Relaxed structures: Hf3VTe8

Sheets with different numbers of (0001) layers were taken from layered Hf3VTe8, stacked as in the bulk. Each sheet stands free in vacuum, and its atoms and in-plane lattice relaxed.

Hf3VTe8 (R-3m), spin-polarized, relaxed in r2SCAN+D3(BJ) (VASP):
{"group": "R-3m", "cell": {"a": 7.721, "c": 20.882}, "sites": [["Hf", "9e", 0, 0.5, 0], ["Te", "6c", 0, 0, 0.2473], ["Te", "18h", 0.0123, 0.5062, 0.7495], ["V", "3a", 0, 0, 0]]}

A sheet of Hf3VTe8 (R-3m), 1 layer, spin-polarized, relaxed in r2SCAN+D3(BJ) (VASP) (doubtful):
12
Lattice="7.7764 0 0 -3.8882 6.7345 0 0 0 16.6421" pbc="T T F"
Te 1.944 5.612 6.526
Te -0.052 2.275 6.585
Te 3.94 2.275 6.585
Te -1.944 5.552 6.585
Hf 0 0 8.321
Hf 3.888 0 8.321
V -1.944 3.367 8.321
Hf 1.944 3.367 8.321
Te 1.944 1.122 10.116
Te 5.832 1.182 10.057
Te -0.052 4.46 10.057
Te 3.94 4.46 10.057

A sheet of Hf3VTe8 (R-3m), 2 layers, spin-polarized, relaxed in rev-vdW-DF2 (VASP):
24
Lattice="7.7125 0 0 -3.8563 6.6792 0 0 0 23.5803" pbc="T T F"
Te 1.928 5.566 6.488
Te -0.068 2.266 6.559
Te 3.925 2.266 6.559
Te -1.928 5.487 6.559
Hf 0.001 0.001 8.309
Hf 3.855 0.001 8.309
V -1.928 3.34 8.332
Hf 1.928 3.339 8.309
Te 1.928 1.113 10.129
Te 5.784 1.179 10.074
Te -0.057 4.42 10.074
Te 3.913 4.42 10.074
Te 0.057 0.033 13.507
Te 3.8 0.033 13.507
Te -1.928 3.34 13.451
Te 1.928 3.274 13.507
V 1.928 1.113 15.248
Hf 5.784 1.114 15.271
Hf -0.001 4.452 15.271
Hf 3.857 4.452 15.271
Te 0.068 2.187 17.021
Te 3.788 2.187 17.021
Te -1.928 5.645 17.021
Te 1.928 5.566 17.093

A sheet of Hf3VTe8 (R-3m), 2 layers, spin-polarized, relaxed in r2SCAN+D3(BJ) (VASP):
24
Lattice="7.7661 0 0 -3.8831 6.7256 0 0 0 23.5803" pbc="T T F"
Te -0.055 2.274 6.544
Te 3.938 2.274 6.544
Te -1.942 5.541 6.544
Te 1.942 5.605 6.481
Hf 0.001 0 8.279
Hf 3.882 0 8.279
V -1.942 3.363 8.295
Hf 1.942 3.362 8.279
Te 5.825 1.175 10.02
Te -0.047 4.457 10.02
Te 3.93 4.457 10.02
Te 1.942 1.121 10.071
Te -1.942 3.363 13.51
Te 0.047 0.027 13.56
Te 3.836 0.027 13.56
Te 1.942 3.309 13.56
V 1.942 1.121 15.286
Hf 5.825 1.122 15.302
Hf -0.001 4.483 15.302
Hf 3.884 4.483 15.302
Te 0.055 2.21 17.036
Te 3.828 2.21 17.036
Te -1.942 5.668 17.036
Te 1.942 5.605 17.099
